Computed properties of La3NiCu3 (C2/m)

The starting structure is a calculated one from the Alexandria database (agm005937093).

The geometry is from r2SCAN (our DFT code, 500 eV cutoff) under symmetry constraints. Single-point runs followed with the hybrid HSE06 (our DFT code). Values from PBEsol (our DFT code) and the machine-learned potential PET-OMat-S follow a separate relaxation.

Computing times, on virtual CPUs of a shared AMD EPYC server
Method | k-points | One run
r2SCAN (our DFT code) | 9×9×2 | 1.7 min on 2 CPUs
r2SCAN (VASP) | 9×9×2 | not given
PBEsol (our DFT code) | 9×9×2 | 1.9 min on 1 CPU
r2SCAN (our DFT code, second run) | 9×9×2 | 74 s on 2 CPUs
HSE06 (our DFT code) | 9×9×2 | 80 s on 16 CPUs
HSE12s (our DFT code) | 9×9×2 | 77 s on 16 CPUs
PET-OMat-S | n/a | under 1 s on 1 CPU
One run is the wall time to compute the 14-atom cell from scratch, at fixed geometry with those k-points, plus any analysis of its bands, orbitals and charges, which differs between methods.

The properties listed below are for a state with no moment on Ni. HSE06 tends to make a metal's bands too wide and its moments too large, so a GGA is often nearer to measurement. The density of states is a broadened average over interpolated bands, and can be 20% or more from the value at the Fermi level itself.

{"space_group": "C2/m (No. 12)", "abc_angstrom": [10.747, 4.006, 15.726], "angles": [90, 109.82, 90], "sites": [["Ni", "4i", 0.2343, 0, 0.6287], ["Cu", "4i", 0.388, 0, 0.4428], ["Cu", "4i", 0.6019, 0, 0.0775], ["Cu", "4i", 0.5582, 0, 0.2345], ["La", "4i", 0.085, 0, 0.4042], ["La", "4i", 0.8981, 0, 0.0776], ["La", "4i", 0.2644, 0, 0.2368]]}

At 0 K, PBEsol finds no imaginary vibration at the zone centre.

Property | Method and value
Formation energy (eV/atom) | r2SCAN gives −0.198, PBEsol gives −0.179, PET-OMat-S gives −0.229
Volume per atom (Å³) | r2SCAN gives 22.75, PBEsol gives 21.70, PET-OMat-S gives 22.83
Bulk modulus (GPa) | PBEsol gives 60, PET-OMat-S gives 55
Density of states within 0.4 eV of E_F (states/eV per atom) | r2SCAN gives 0.72, HSE06 gives 0.57, PBEsol gives 0.76
Shear modulus (GPa) | PBEsol gives 18, PET-OMat-S gives 15
Debye temperature from elasticity (K) | PBEsol gives 189, PET-OMat-S gives 172

It has no band gap in r2SCAN. It has none in HSE06 or HSE12s either.